Computed properties of RbAgCl2 (R-3m)

This crystal was built from RbKCl2 (R-3m; itself made from KCl by substitution) by replacing K by Tl, then replacing Tl by Ag.

Method
PBEsol: plane-wave DFT (VASP), gave the structure
HSE06@PBE: hybrid DFT (GPAW), at the PBEsol geometry
PET-OMat-S: machine-learned potential, relaxed for itself
SCAN: meta-GGA DFT (VASP), relaxed for itself

Computing times, on virtual CPUs of a shared server
Method | k-points | One run
PBEsol (VASP) | 7×7×7 | not given
SCAN (VASP) | 7×7×7 | not given
HSE06@PBE (GPAW) | 4×4×4 | 4.8 min on 2 CPUs
PET-OMat-S | n/a | under 1 s on 1 CPU
One run is the wall time to compute the 4-atom cell from scratch, at fixed geometry with those k-points, plus any analysis of its bands, orbitals and charges, which differs between methods.

A machine-learned potential finds that this structure, once disturbed, distorts and gains at least 59 meV per atom.

Structure
The crystal is trigonal (R-3m). Its primitive cell in JSON:
{"lattice_angstrom": [[4.2155, 0.0, 0.0], [-2.1077, -3.6507, 0.0], [0.0, 2.4338, -6.7605]], "species": ["Cl", "Cl", "Ag", "Rb"], "fractional": [[0.7323, 0.4647, 0.197], [0.2677, 0.5353, 0.803], [0.0, 0.0, 0.0], [0.5, 0.0, 0.5]]}

Rb has 6 Cl at 3.18 Å; Ag has 6 Cl at 2.77 Å.

Properties
Property | PBEsol | HSE06@PBE | PET-OMat-S | SCAN
Band gap (eV) | 2.33 | 3.99 | n/a | 2.90
Formation energy (eV/atom) | −1.156 | n/a | −1.289 | −1.367
Volume per atom (Å³) | 26.01 | n/a | 28.32 | 26.95
Mean static permittivity | 8.2 | n/a | n/a | n/a
Harmonic-mean electron mass (m_e) | 0.352 | n/a | n/a | 0.382
Harmonic-mean hole mass (m_e) | 1.18 | n/a | n/a | 1.38

In PBEsol the gap is indirect; the valence edge is mainly Ag d and Cl p; the conduction edge is mainly Ag s and Cl s. Local-orbital RPBE in the program SIESTA disagrees on the volume per atom, giving 31.46 Å³.

Stability
At 0 K, PBEsol finds almost no stiffness against one strain.